Tetragonal Ho2Co2Pb from first principles

The starting structure is that of Ce2Pd2Sn (P4/mbm), with Ce replaced by Ho, Pd replaced by Co, and Sn replaced by Pb.

VASP relaxed the atoms and the lattice in PBE, with PBE PAW potentials (Co, Ho_3, Pb_d), a 520 eV cutoff, Gaussian smearing of 0.1 eV and 7×4×2 k-points along the computed cell's own vectors. The spins are collinear and spin–orbit coupling is left out, so no moment has an orbital part. An atom's moment is the part within a sphere round it, so the atoms' moments needn't add up to the cell's. In a test, such moments on V to Ni lay typically 0.2 to 0.4 μB from measured ordered moments. In a test, a search of spin orders like the one below ended with antiparallel spins for three in four known antiferromagnets, and with parallel ones for seven in eight ferromagnets.

Computing times, on virtual CPUs of a shared Intel Xeon server
Method | k-points | Work | Runs | Total CPU time
PBE (VASP) | 7×4×2 | 1 cell of 20 atoms, relaxed | 14 | 19 h
A total includes any relaxation, mostly from another method's geometry, and further runs for band edges, spin states, other properties or references, whose cells and meshes can differ.

The 4f electrons of Ho are frozen in the core, as in Ho³⁺, so no computed moment includes theirs. By Hund's rules the free ion has 10 μB, from spin and orbit together, and a crystal's field can lower that. The PBE formation energy is against the pure elements, each relaxed by the same method, and has no fitted corrections. In a test on known compounds, such values lay typically 0.05 eV per atom from measured enthalpies, and over 0.18 in one case of ten. It doesn't show whether the crystal is stable against other compounds.

Net spin moment of the 20-atom cell, without the 4f electrons of Ho: PBE gives 0.00 μB
Formation energy: PBE gives −0.251 eV/atom
Volume: PBE gives 20.32 Å³ per atom

In PBE the state given has antiparallel spins that cancel, and no gap or one of under 0.1 eV. Its spins started with sizes of 2.5 μB on Co. The cell was doubled to hold this order. The crystal was first relaxed from a start with parallel spins, and two other patterns of signs were then tried at that geometry. The lower lay 8 meV per atom of Co below the first state, so it was relaxed in its turn and is the one given. The first had parallel spins, with a net moment of 6.25 μB for this cell. So small a difference leaves the true order open. The relaxation kept the symmetry of the atoms and their starting spins. Any distortions of under 0.02 Å were then averaged out.

The crystal is tetragonal (P4/mbm). Its 20-atom cell in fractional coordinates:
a, b, c = 3.74, 7.371, 14.742 Å; α, β, γ = 90°, 90°, 90°
Co 0 0.6088 0.0544
Co 0 0.3912 0.4456
Co 0 0.1088 0.1956
Co 0 0.8912 0.3044
Co 0 0.6088 0.5544
Co 0 0.3912 0.9456
Co 0 0.1088 0.6956
Co 0 0.8912 0.8044
Ho 0.5 0.1777 0.3388
Ho 0.5 0.8223 0.1612
Ho 0.5 0.6777 0.4112
Ho 0.5 0.3223 0.0888
Ho 0.5 0.1777 0.8388
Ho 0.5 0.8223 0.6612
Ho 0.5 0.6777 0.9112
Ho 0.5 0.3223 0.5888
Pb 0 0.5 0.25
Pb 0 0 0
Pb 0 0.5 0.75
Pb 0 0 0.5

Spin moments in μB, without the 4f electrons of Ho, in the same order of atoms:
PBE: 0.97 −0.96 0.97 0.96 −0.97 0.96 −0.97 −0.96 −0.04 −0.16 0.04 −0.16 0.04 0.16 −0.04 0.16 0.00 0.00 0.00 0.00